WMo3S8 (P63/mmc)

This crystal was built from WMo3S8 (Pmm2; itself made from MoS2 by substitution) by rearranging the Mo and W atoms into a pattern of space group P63/mmc.

The geometry is from PBE+D3(BJ) (VASP, 450 eV cutoff) under symmetry constraints. Single-point runs followed with the hybrid HSE06@PBE (GPAW). Values from the machine-learned potential PET-OMat-S+D3(BJ) follow a separate relaxation.

Computing times, on virtual CPUs of a shared server
Method | k-points | One run
PBE+D3(BJ) (VASP) | 4×4×2 | not given
GLLB-SC (GPAW) | 4×4×2 | 19 min on 2 CPUs
TPSS (Quantum ESPRESSO) | 4×4×2 | not given
HSE06@PBE (GPAW) | 2×2×1 | 2.9 min on 4 CPUs
PET-OMat-S+D3(BJ) | n/a | under 1 s on 1 CPU
One run is the wall time to compute the 24-atom cell from scratch, at fixed geometry with those k-points, plus any analysis of its bands, orbitals and charges, which differs between methods.

The HSE06@PBE k-mesh misses a band edge, which was reached by a step of 0.37 eV along the PBE+D3(BJ) bands. Spin-orbit coupling is left out of the properties listed below, though the crystal holds W. The formation energy's elemental references include the S8 molecule.

Band gap (eV): PBE+D3(BJ) gives 0.78, HSE06@PBE gives 1.29
Formation energy (eV/atom): PBE+D3(BJ) gives −0.994, PET-OMat-S+D3(BJ) gives −0.996
Volume per atom (Å³): PBE+D3(BJ) gives 17.31, PET-OMat-S+D3(BJ) gives 17.54
Bulk modulus (GPa): PET-OMat-S+D3(BJ) gives 61

In PBE+D3(BJ) the gap is indirect; the valence edge is mainly Mo d and S p; the conduction edge is mainly Mo d and S p.

At 0 K, local-orbital rev-vdW-DF2 in the program CP2K finds no imaginary vibration at the zone centre.

data_WMo3S8
_symmetry_space_group_name_H-M 'P63/mmc'
_symmetry_Int_Tables_number 194
_cell_length_a 6.3
_cell_length_b 6.3
_cell_length_c 12.084
_cell_angle_alpha 90
_cell_angle_beta 90
_cell_angle_gamma 120
loop_
_atom_site_label
_atom_site_fract_x
_atom_site_fract_y
_atom_site_fract_z
S1 0.3333 0.1667 0.1203
S2 0.3333 0.6667 0.1203
Mo1 0.1671 0.3342 0.25
W1 0.6667 0.3333 0.25